LuSc3As4 (Pm-3m)

This crystal was built from ScAs (Fm-3m) by replacing 25% of the Sc by Lu in an ordered pattern.

How was it computed?
PBEsol: plane-wave DFT (VASP), gave the structure
PET-OMAD-S: machine-learned potential, relaxed for itself

Computing times, on virtual CPUs of a shared server
Method | k-points | One run
PBEsol (VASP) | 7×7×7 | 84 s on 1 CPU
PET-OMAD-S | n/a | under 1 s on 1 CPU
One run is the wall time to compute the 8-atom cell from scratch, at fixed geometry with those k-points, plus any analysis of its bands, orbitals and charges, which differs between methods.

The thermal expansion is from quasi-harmonic theory to first order, for the perfect crystal. Against 85 measured crystals, PBEsol's mean coefficient was typically 8% off in insulators and 12% in metals, mostly too low, and one time in ten a quarter off or more. The phonons were computed in supercells, with k-meshes of their own. The learned potential's expansion is only a rough guide: typically 10% off PBEsol's, and at times a third or more. The heat capacity is that of harmonic phonons and any free electrons at the static lattice, with the work of expansion. Against 97 measured crystals, PBEsol's heat capacity was typically 1.5% off, and one time in ten 5% or more.

Where are the atoms?
The crystal is cubic, Pm-3m (No. 221), with a = 5.472 Å. Its sites are Lu 1a (0, 0, 0); Sc 3c (0, 1/2, 1/2); As 1b (1/2, 1/2, 1/2), 3d (0, 0, 1/2).

What is known of its stability?
At 0 K, PBEsol finds no imaginary vibration at the zone centre. Its PBEsol energy of mixing from ScAs and LuAs in the Fm-3m structure is +12 meV/atom.

What does the calculation predict?
Property | PBEsol | PET-OMAD-S
Formation energy (eV/atom) | −1.411 | −1.354
Volume per atom (Å³) | 20.48 | 20.46
Mean linear thermal expansion coefficient at 300 K (10⁻⁶/K) | 10.5 | 16.4
Heat capacity at constant pressure at 300 K (J/(K·mol of atoms)) | 23.7 | 24.3

It has no band gap in PBEsol.